Relaxed structures: Ga3Al2As5

Films of Ga3Al2As5 with (11-20) faces were cut to different thicknesses. Each has the bulk's composition, and bare surfaces. Indices refer to the conventional cell of the ordered crystal (R3m). On the cubic axes of the simpler crystal in which Al and Ga aren't told apart, (11-20) is of the type {110}. The in-plane lattice was held at the bulk's, and all atoms relaxed.

The (11-20) surface of Ga3Al2As5 (R3m), 4.1 Å film, relaxed in PBE (VASP):
20
Lattice="16.7211 0 0 -0.987 6.9669 0 0 0 15.0313" pbc="T T F"
As 10.961 0.21 6.255
As 4.088 1.569 6.265
As 13.931 2.965 6.251
As 7.012 4.39 6.262
As 0.17 5.736 6.251
Ga 13.137 0.843 7.233
Ga 16.102 3.608 7.231
Ga 9.178 5.057 7.233
Al 6.214 2.287 7.263
Al 2.305 6.428 7.259
Ga 16.596 0.124 7.8
Ga 9.672 1.573 7.798
Al 2.799 2.944 7.773
Ga 12.643 4.327 7.798
Al 5.721 5.771 7.768
As 7.506 0.906 8.77
As 0.663 2.253 8.78
As 10.467 3.693 8.776
As 3.594 5.052 8.767
As 13.437 6.449 8.781

The (11-20) surface of Ga3Al2As5 (R3m), 6.1 Å film, relaxed in PBE (VASP):
30
Lattice="16.7211 0 0 -0.987 6.9669 0 0 0 17.0625" pbc="T T F"
As 10.802 0.36 6.26
As 3.915 1.762 6.278
As 13.759 3.152 6.255
As 6.85 4.538 6.281
As -0.013 5.95 6.254
Ga 13.141 0.845 6.872
Al 6.224 2.253 6.921
Ga 16.095 3.643 6.866
Ga 9.186 5.026 6.883
Al 2.3 6.444 6.904
As 7.509 0.877 8.531
Ga 10.019 1.194 8.531
As 0.649 2.298 8.531
Al 3.139 2.591 8.531
As 10.481 3.673 8.531
Ga 12.986 3.979 8.531
As 3.569 5.072 8.531
Al 6.063 5.368 8.531
As 13.433 6.463 8.531
Ga -0.784 6.784 8.531
Al 6.224 2.253 10.141
Ga 13.141 0.845 10.19
Ga 16.095 3.643 10.197
Ga 9.186 5.026 10.179
Al 2.3 6.444 10.159
As 10.802 0.36 10.803
As 3.915 1.762 10.784
As 13.759 3.152 10.808
As 6.85 4.538 10.781
As -0.013 5.95 10.809

The (11-20) surface of Ga3Al2As5 (R3m), 8.1 Å film, relaxed in PBE (VASP):
40
Lattice="16.7211 0 0 -0.987 6.9669 0 0 0 19.0938" pbc="T T F"
As 10.794 0.365 6.239
As 13.757 3.153 6.229
As -0.01 5.946 6.233
As 3.919 1.755 6.255
As 6.852 4.536 6.256
Ga 13.093 0.895 6.968
Al 6.179 2.303 7.03
Ga 16.052 3.685 6.964
Ga 9.144 5.076 6.984
Al 2.256 6.488 7.016
Ga 9.942 1.279 8.41
Al 3.067 2.666 8.4
Ga 12.903 4.066 8.401
Al 6.006 5.447 8.407
Ga -0.871 6.86 8.399
As 7.464 0.928 8.593
As 0.601 2.343 8.586
As 10.429 3.727 8.584
As 3.535 5.117 8.592
As 13.379 6.517 8.585
As 10.923 0.244 10.509
As 4.028 1.633 10.502
As 13.872 3.034 10.509
As 6.97 4.412 10.501
As 0.108 5.827 10.508
Ga 13.396 0.582 10.693
Al 6.499 1.964 10.687
Ga -0.377 3.377 10.694
Ga 9.448 4.762 10.684
Al 2.573 6.15 10.693
Ga 16.546 0.201 12.13
Ga 9.637 1.592 12.11
Al 2.749 3.005 12.077
Ga 12.599 4.378 12.125
Al 5.685 5.787 12.064
As 7.345 1.053 12.837
As 3.425 5.238 12.838
As 0.484 2.462 12.861
As 10.3 3.848 12.854
As 13.264 6.637 12.865
